Crystal record: Pb3SnSeSTe2 (Pm)

Pb3SnSeSTe2 was derived from Pb3SnSe2Te2 (Cm; itself made from PbTe by substitution) by making a 2 + 2 superlattice of Se and S (100) planes (on the ordered crystal's own axes).

Method
r2SCAN: meta-GGA DFT (VASP), gave the structure
HSE06: hybrid DFT (VASP), at the r2SCAN geometry
PBEsol: plane-wave DFT (VASP), relaxed for itself

Computing times, on virtual CPUs of a shared Intel Xeon server
Method | k-points | One run
r2SCAN (VASP) | 6×3×2 | 4.1 min on 6 CPUs
PBEsol (VASP) | 6×3×2 | 6 min on 2 CPUs
r2SCAN+rVV10 (VASP) | 6×3×2 | 13 min on 1 CPU
HSE06 (VASP) | 3×2×1 | 2.6 min on 16 CPUs
One run is the wall time to compute the 16-atom cell from scratch, at fixed geometry with those k-points, plus any analysis of its bands, orbitals and charges, which differs between methods.

Spin-orbit coupling is left out of the properties listed below, though the crystal holds Pb and Te. The formation energy's elemental references include the S8 molecule. Optical values are for the mean permittivity over polarisations, from direct transitions, broadened by 0.1 eV or more, and lack excitons, local fields and phonons. They have a k-mesh of their own (8×4×4), which can leave them a few per cent off. For HSE06 they come from the transitions of r2SCAN, all moved by the difference between the direct gaps, which can jump by a few tenths of an eV where that gap changes its k-point or its bands. The onset of absorption is not the band gap. In tests on known crystals, it was typically 23% too low in PBEsol and 8% too low in r2SCAN, but 9% too high with the hybrid HSE06.

Structure
The crystal is monoclinic (Pm). Its primitive cell in fractional coordinates:
a, b, c = 4.427, 7.734, 14.762 Å; α, β, γ = 80.39°, 90°, 90°
S 0.5 0.4818 0.01
S 0.5 0.7341 0.2446
Se 0 0.4894 0.5077
Se 0 0.7431 0.7487
Sn 0 0.8672 0.3653
Sn 0.5 0.868 0.865
Te 0.5 0.9854 0.4874
Te 0 0.9868 0.9914
Te 0 0.2345 0.2574
Te 0.5 0.2345 0.7599
Pb 0 0.6351 0.1335
Pb 0.5 0.6306 0.6262
Pb 0.5 0.1467 0.1152
Pb 0 0.1377 0.622
Pb 0.5 0.4153 0.3749
Pb 0 0.4097 0.8908

Properties
Property | r2SCAN | HSE06 | PBEsol
Band gap (eV) | 0.69 | 0.84 | 0.23
Formation energy (eV/atom) | −0.503 | n/a | −0.412
Volume per atom (Å³) | 31.15 | n/a | 29.60
Onset of strong absorption (10 per μm), in eV | 1.37 | 1.50 | 0.98
Reflectance at 589 nm (%) | 55.5 | 53.9 | 67.2

In r2SCAN the gap is direct in this ordered cell.